Tetragonal Pb2SrF6 from first principles

Pb2SrF6 was modelled from Ba2CaCl6 (I4/mmm; itself made from Ba2ZnF6 by substitution) by replacing Ba by Pb, then replacing Ca by Zn, then replacing Cl by F, then replacing Zn by Sr.

The DFT code relaxed the cell in PBE, with the DFT code's soft PAW datasets, plane waves to 420 eV, Gaussian smearing of 0.02 eV. A copy was also relaxed with the machine-learned potential SevenNet-0 and r2SCAN+rVV10.

Computing times, on virtual CPUs of a shared Intel Xeon (Granite Rapids) server
Method | k-points | One run
PBE | 6×6×6 | 24 s on 1 CPU
r2SCAN+rVV10 | 6×6×6 | 37 s on 1 CPU
SevenNet-0 | n/a | under 1 s on 1 CPU
One run is the wall time to compute the 9-atom cell from scratch, at fixed geometry with those k-points, plus any analysis of its bands, orbitals and charges, which differs between methods.

The cell's proportions changed by 26% as it relaxed. A machine-learned potential finds that this structure, once disturbed, distorts and gains at least 88 meV per atom. Spin-orbit coupling is left out of the properties listed below, though the crystal holds Pb. In PBE, the conduction edge lies off the points of symmetry and was only roughly located, which at times puts the electron mass 10% or more off.

The crystal is tetragonal (I4/mmm). Its primitive cell in JSON:
{"lattice_angstrom": [[0.0, -4.7499, 0.0], [-4.7499, 0.0, 0.0], [2.3749, -2.3749, -7.4291]], "species": ["F", "F", "F", "F", "F", "F", "Sr", "Pb", "Pb"], "fractional": [[0.6631, 0.3369, 0.6738], [0.3369, 0.6631, 0.3262], [0.5, 0.0, 0.0], [0.25, 0.25, 0.5], [0.75, 0.75, 0.5], [0.0, 0.5, 0.0], [0.5, 0.5, 0.0], [0.8139, 0.1861, 0.3722], [0.1861, 0.8139, 0.6278]]}

Property | PBE | SevenNet-0 | r2SCAN+rVV10
Band gap (eV) | 4.45 | n/a | 5.39
Formation energy (eV/atom) | −2.739 | −2.725 | −2.997
Volume per atom (Å³) | 18.62 | 18.82 | 17.11
Harmonic-mean electron mass (m_e) | 1.584 | n/a | 1.597

In PBE the gap is nearly direct; the valence edge is mainly F p; the conduction edge is mainly Pb p.

At 0 K, PBE finds it unstable, with imaginary vibration at the zone centre (down to 87i cm⁻¹).